Computed properties of W4MnCr7Ge2Si2 (Fmm2)

This crystal was derived from V2Mn4GeSi (P4/mmm) by rearranging the Si and V atoms into a pattern of space group P4/mmm, then replacing V by W, then replacing 87.5% of the Mn by Cr in an ordered pattern.

How was it computed?
Our DFT code relaxed the cell in r2SCAN, with our DFT code's soft PAW datasets, plane waves to 500 eV, Gaussian smearing of 0.1 eV. That geometry also served for the hybrid HSE06 (our DFT code).

Computing times, on virtual CPUs of a shared AMD EPYC server
Method | k-points | One run
r2SCAN (our DFT code) | 6×6×6 | 2.7 min on 4 CPUs
r2SCAN (GPAW) | 6×6×6 | not given
HSE06 (our DFT code) | 6×6×6 | 4.5 min on 16 CPUs
HSEsol (our DFT code) | 6×6×6 | 4.7 min on 16 CPUs
PBEsol+DMFT (w2dynamics) | 6×6×6 | not given
One run is the wall time to compute the 16-atom cell from scratch, at fixed geometry with those k-points, plus any analysis of its bands, orbitals and charges, which differs between methods. DMFT's k-points and times are for primitive cells, which can have fewer atoms, and one run covers its bands and all the iterations of its loop.

r2SCAN tends to overstate a metal's moments. The formation energy's elemental references include antiferromagnetic fcc Mn. HSE06 tends to make a metal's bands too wide and its moments too large, so a GGA is often nearer to measurement. The density of states is a broadened average over interpolated bands, and can be 20% or more from the value at the Fermi level itself. The spins were started parallel, and another order may lie lower.

Where are the atoms?
The crystal is orthorhombic (Fmm2). Its primitive cell in POSCAR format:
W4MnCr7Ge2Si2
1.0
-4.3598 4.3581 0
-4.3598 -4.3581 0
0 -4.3581 5.5435
W Si Cr Mn Ge
4 2 7 1 2
Direct
0.9994 0.5006 0.0008
0.5014 0.9986 0.0008
0.9995 0.9986 0.0008
0.5014 0.5005 0.0008
0.2521 0.2479 0.4995
0.7474 0.7526 0.4995
0.3797 0.6203 0.2594
0.8797 0.1203 0.2594
0.6227 0.3773 0.7453
0.1227 0.8773 0.7453
0.8814 0.6186 0.2627
0.3753 0.1247 0.2506
0.6209 0.8791 0.7418
0.1166 0.3834 0.7331
0.2522 0.7522 0.5
0.7478 0.2478 0.5

What does the calculation predict?
Method | Formation energy (eV/atom) | Spin moment per atom (μB) | Volume per atom (Å³) | Density of states within 0.4 eV of E_F (states/eV per atom)
r2SCAN | 0.082 | 0.55 | 13.17 | 0.57
HSE06 | n/a | 0.77 | n/a | 0.30

It has no band gap in r2SCAN, and the states at the Fermi level are mainly Cr d. It has none in HSE06 or HSEsol either. PBEsol in our DFT code disagrees on the density of states within 0.4 eV of E_F, giving 0.98 states/eV per atom. Dynamical mean-field theory (PBEsol+DMFT in w2dynamics; U = 4.5 eV and J = 0.7 eV on Cr d; U = 6 eV and J = 0.76 eV on Mn d) describes the paramagnet at 600 K. Such results depend on U and J. The paramagnet is a metal whose quasiparticles are damped, so its mass enhancement is rough. It has a mass enhancement of 1.7 and unscreened d moments of up to 1.3 μB.

What is known of its stability?
At 0 K, the machine-learned potential MACE-MPA-0 finds no imaginary vibration in a supercell of 64 atoms. In r2SCAN it is unstable against its elements.